Relaxed structures: ScInGaN3

Films of ScInGaN3 with (11-20) faces were cut to different thicknesses. Each has the bulk's composition, and bare surfaces. The in-plane lattice was held at the bulk's, and all atoms relaxed.

The (11-20) surface of ScInGaN3 (P3m1), 4.8 Å film, relaxed in PBEsol (VASP):
18
Lattice="7.641 0 0 0 5.4862 0 0 0 16.1675" pbc="T T F"
In 0.098 2.974 6.359
N 1.395 4.753 6.511
Sc 2.646 1.029 6.56
N 3.902 2.8 6.585
N 6.025 0.571 6.662
Ga 5.061 4.345 6.707
In 0.017 0.112 8.084
N 3.688 0.064 8.084
Ga 5.073 1.721 8.084
N 1.424 1.923 8.084
N 6.299 3.361 8.084
Sc 2.554 3.764 8.084
N 6.025 0.571 9.505
Ga 5.061 4.345 9.46
Sc 2.646 1.029 9.607
N 3.902 2.8 9.583
N 1.395 4.753 9.656
In 0.098 2.974 9.808

The (11-20) surface of ScInGaN3 (P3m1), 6.3 Å film, relaxed in PBEsol (VASP):
24
Lattice="7.641 0 0 0 5.4862 0 0 0 17.7512" pbc="T T F"
In 0.137 2.988 6.408
N 6.133 0.518 6.505
Sc 2.572 1.005 6.54
N 3.838 2.849 6.549
N 1.391 4.717 6.522
Ga 5.033 4.429 6.885
Ga 5.077 1.734 7.526
N 6.286 3.277 7.937
N 3.767 0.129 7.966
In 7.626 0.124 7.999
N 1.37 1.912 7.973
Sc 2.617 3.75 8.022
Sc 2.617 1.007 9.729
N 6.286 0.534 9.814
N 3.767 2.872 9.785
In 7.626 2.867 9.752
N 1.37 4.655 9.778
Ga 5.077 4.478 10.225
Ga 5.033 1.685 10.867
N 3.838 0.105 11.202
N 1.391 1.974 11.229
N 6.133 3.261 11.246
Sc 2.572 3.748 11.211
In 0.137 0.245 11.343

The (11-20) surface of ScInGaN3 (P3m1), 7.9 Å film, relaxed in PBEsol (VASP):
30
Lattice="7.641 0 0 0 5.4862 0 0 0 19.335" pbc="T T F"
In 7.616 2.797 6.394
N 1.369 4.621 6.448
Sc 2.666 0.972 6.565
N 3.897 2.785 6.616
N 6.158 0.831 6.667
Ga 5.025 4.467 6.788
N 1.4 1.835 7.996
Ga 5.063 1.837 8.03
Sc 2.55 3.688 8.005
In 0.021 5.482 7.979
N 3.805 0.023 8.06
N 6.272 3.583 8.081
N 6.2 0.859 9.667
Sc 2.632 0.95 9.667
In 7.639 2.714 9.667
N 3.886 2.785 9.667
Ga 5.075 4.54 9.667
N 1.321 4.605 9.667
N 3.805 0.023 11.275
N 1.4 1.835 11.339
Ga 5.063 1.837 11.305
N 6.272 3.583 11.254
Sc 2.55 3.688 11.33
In 0.021 5.482 11.356
Ga 5.025 4.467 12.547
N 6.158 0.831 12.668
N 3.897 2.785 12.719
Sc 2.666 0.972 12.77
In 7.616 2.797 12.941
N 1.369 4.621 12.887

The (11-20) surface of ScInGaN3 (P3m1), 9.5 Å film, relaxed in PBEsol (VASP):
36
Lattice="7.641 0 0 0 5.4862 0 0 0 20.9187" pbc="T T F"
In 0.154 2.981 6.328
N 1.42 4.709 6.445
N 6.124 0.531 6.482
Sc 2.604 0.998 6.512
N 3.853 2.828 6.532
Ga 5.03 4.422 6.818
Ga 5.093 1.734 7.561
In 7.633 0.077 7.946
N 1.371 1.899 7.933
N 6.308 3.309 7.868
N 3.769 0.113 7.976
Sc 2.62 3.748 8.002
In 7.633 2.8 9.608
N 6.231 0.638 9.726
Sc 2.571 1.001 9.661
N 3.816 2.901 9.732
N 1.326 4.655 9.678
Ga 5.033 4.545 10.049
Ga 5.033 1.802 10.87
N 3.816 0.158 11.187
N 1.326 1.912 11.241
N 6.231 3.381 11.193
In 7.633 0.057 11.311
Sc 2.571 3.745 11.258
Sc 2.62 1.005 12.917
N 3.769 2.856 12.943
In 7.633 2.821 12.973
N 1.371 4.642 12.985
N 6.308 0.566 13.05
Ga 5.093 4.477 13.358
Ga 5.03 1.679 14.101
N 3.853 0.085 14.387
N 6.124 3.274 14.437
Sc 2.604 3.741 14.407
N 1.42 1.966 14.473
In 0.154 0.237 14.591
